CsLiTeBr6 (P312)

CsLiTeBr6 was derived from CsLiTeCl6 (P312) by replacing Cl by Br.

Method
We optimised the atoms and lattice with plane-wave r2SCAN in our DFT code, keeping the symmetry. We then ran G0W0@HSE06 (VASP) on the result. For comparison we relaxed it with PBEsol (our DFT code).

Computing times, on virtual CPUs of a shared AMD EPYC server
Method | k-points | One run
r2SCAN (our DFT code) | 4×4×3 | 37 s on 1 CPU
PBEsol (our DFT code) | 4×4×3 | 25 s on 1 CPU
TASK (GPAW) | 4×4×3 | not given
LAK (VASP) | 4×4×3 | not given
TASK (VASP) | 4×4×3 | not given
HSE06 (VASP) | 2×2×2 | not given
HSE12 (VASP) | 2×2×2 | not given
G0W0@HSE06 (VASP) | 2×2×2 | not given
evGW0@PBEsol (VASP) | 2×2×2 | not given
G0W0+BSE (VASP) | 4×4×3 | not given
One run is the wall time to compute the 9-atom cell from scratch, at fixed geometry with those k-points, plus any analysis of its bands, orbitals and charges, which differs between methods. The time of a method with +BSE in its name includes its semilocal bands and screening, but not the run whose gap it borrows.

The G0W0@HSE06 k-mesh misses a band edge, which was reached by a step of 0.10 eV along the r2SCAN bands. Spin-orbit coupling is left out of the properties listed below, though the crystal holds Te. The formation energy's elemental references include the Br2 molecule.

Structure
The crystal is trigonal (P312). Its primitive cell in extended XYZ format, in Å:
9
Lattice="7.0408 0 0 -3.5204 6.0975 0 0 0 8.2742" pbc="T T T"
Li 0 4.065 4.137
Br 2.571 0.011 5.703
Br 5.746 2.221 5.703
Br 2.245 3.866 5.703
Br 4.796 3.866 2.572
Br 4.47 0.011 2.572
Br 1.295 2.221 2.572
Te 3.52 2.032 4.137
Cs 0 0 0

Stability
At 0 K, r2SCAN finds no imaginary vibration at the zone centre, though the machine-learned potential PET-OMAD-S finds a vibration that is very soft or unstable.

Properties
Property | Method and value
Band gap (eV) | r2SCAN gives 2.88, G0W0@HSE06 gives 4.59, PBEsol gives 2.62
Formation energy (eV/atom) | r2SCAN gives −1.203, PBEsol gives −1.117
Volume per atom (Å³) | r2SCAN gives 39.47, PBEsol gives 37.90
Mean static permittivity | r2SCAN gives 8.8, PBEsol gives 8.7
Bulk modulus (GPa) | PBEsol gives 11
Harmonic-mean electron mass (m_e) | r2SCAN gives 2.090, PBEsol gives 1.685

In r2SCAN the gap is nearly direct; the valence edge is mainly Br p; the conduction edge is mainly Te p and Br p. The self-consistent evGW0@PBEsol in the program VASP gives a band gap of 4.53 eV. Excitons were added by the Bethe-Salpeter equation (G0W0+BSE, in VASP), on PBEsol bands moved rigidly to the gap of G0W0@HSE06. In tests, such excitons' binding energies lay up to 35% above those of published calculations. The ions are held still. In a polar crystal their screening weakens the real binding, at times severalfold if it is well under 1 eV. The equation's k-mesh and limited bands can put its refractive index 5% off, or 10% near the absorption edge. Too narrow a borrowed gap puts the excitons too low by as much, and an index too high. In G0W0+BSE, the lowest direct exciton's binding energy is 1.17 eV, the lowest bright exciton's energy is 3.63 eV and the mean refractive index at 589 nm is 2.03. The binding energy counts from the smallest direct gap, and that exciton is dark or weak.